Trigonal Li3Au5 from first principles

This crystal was modelled from Li3Ag5 (P3m1; itself made from Ag by substitution) by replacing Ag by Au.

Method
VASP relaxed the cell in PBE, with PBE PAW potentials (Li_sv, Au), a 520 eV cutoff, Gaussian smearing of 0.1 eV. A copy was also relaxed with the machine-learned potential PET-OMat-S.

Computing times, on virtual CPUs of a shared server
Method | k-points | One run
PBE (VASP) | 14×14×2 | 3.2 min on 2 CPUs
rSCAN (VASP) | 14×14×2 | 11 min on 6 CPUs
PET-OMat-S | n/a | under 1 s on 1 CPU
One run is the wall time to compute the 8-atom cell from scratch, at fixed geometry with those k-points, plus any analysis of its bands, orbitals and charges, which differs between methods.

The density of states is a broadened average over interpolated bands, and can be 20% or more from the value at the Fermi level itself.

Structure
The crystal is trigonal, P3m1 (No. 156), with a = 2.919 Å, c = 18.541 Å. Its sites are Li 1b (1/3, 2/3, 0.0585), 1c (2/3, 1/3, 0.6847), 1b (1/3, 2/3, 0.8267); Au 1c (2/3, 1/3, 0.1708), 1b (1/3, 2/3, 0.3064), 1c (2/3, 1/3, 0.4383), 1b (1/3, 2/3, 0.5736), 1c (2/3, 1/3, 0.9410).

Properties
Property | PBE | PET-OMat-S
Formation energy (eV/atom) | −0.221 | −0.229
Volume per atom (Å³) | 17.10 | 17.06
Bulk modulus (GPa) | n/a | 65
Density of states at E_F (states/eV per atom) | 0.33 | n/a

It has no band gap in PBE, and the states at the Fermi level are mainly Au d and Au p.

Stability
At 0 K, PET-OMat-S finds no imaginary vibration in a supercell of 32 atoms.